Computed properties of Ta5NbIr2Ni4 (I4/mmm)

This crystal was derived from Nb3IrPt2 (P4/mmm) by replacing Pt by Ni, then replacing 83.3% of the Nb by Ta in an ordered pattern.

Method
The DFT code relaxed the cell in r2SCAN, with the DFT code's soft PAW datasets, plane waves to 500 eV, Gaussian smearing of 0.1 eV. A copy was also relaxed with the hybrid HISS and PBEsol.

Computing times, on virtual CPUs of a shared AMD EPYC server
Method | k-points | One run
r2SCAN | 8×8×8 | 1.8 min on 1 CPU
PBEsol | 8×8×8 | 68 s on 1 CPU
r2SCAN (second run) | 8×8×8 | 67 s on 1 CPU
HISS | 8×8×8 | 68 s on 16 CPUs
One run is the wall time to compute the 12-atom cell from scratch, at fixed geometry with those k-points, plus any analysis of its bands, orbitals and charges, which differs between methods.

The properties listed below are for a state with no moment on Ni. HISS tends to make a metal's bands too wide and its moments too large, so a GGA is often nearer to measurement. HISS is a doubly range-separated hybrid on PBE, with exact exchange only at middle range. The density of states is a broadened average over interpolated bands, and can be 20% or more from the value at the Fermi level itself.

Properties
Property | r2SCAN | HISS | PBEsol
Formation energy (eV/atom) | −0.278 | n/a | −0.292
Volume per atom (Å³) | 14.71 | 14.55 | 14.50
Bulk modulus (GPa) | n/a | n/a | 242
Density of states within 0.4 eV of E_F (states/eV per atom) | 0.88 | 0.65 | 0.90
Shear modulus (GPa) | n/a | n/a | 77

It has no band gap in r2SCAN, and the states at the Fermi level are mainly Ta d and Ni d. It has none in HISS either. The machine-learned potential SevenNet-l3i5 has no result, as it relaxes the crystal to another structure.

Stability
At 0 K, r2SCAN finds no imaginary vibration at the zone centre.

Structure
The crystal is tetragonal (I4/mmm). Its primitive cell in extended XYZ format, in Å:
12
Lattice="-2.8085 2.8085 0 -2.8085 -2.8085 0 2.8085 0 11.1884" pbc="T T T"
Ta 0 0 0
Ta 0 0 3.641
Ta -2.809 0 3.652
Ta 0 0 7.536
Ta -2.809 0 7.548
Nb -2.809 0 0
Ir -1.404 -1.404 5.594
Ir -1.404 1.404 5.594
Ni -1.404 -1.404 1.821
Ni -1.404 1.404 1.821
Ni -1.404 -1.404 9.367
Ni -1.404 1.404 9.367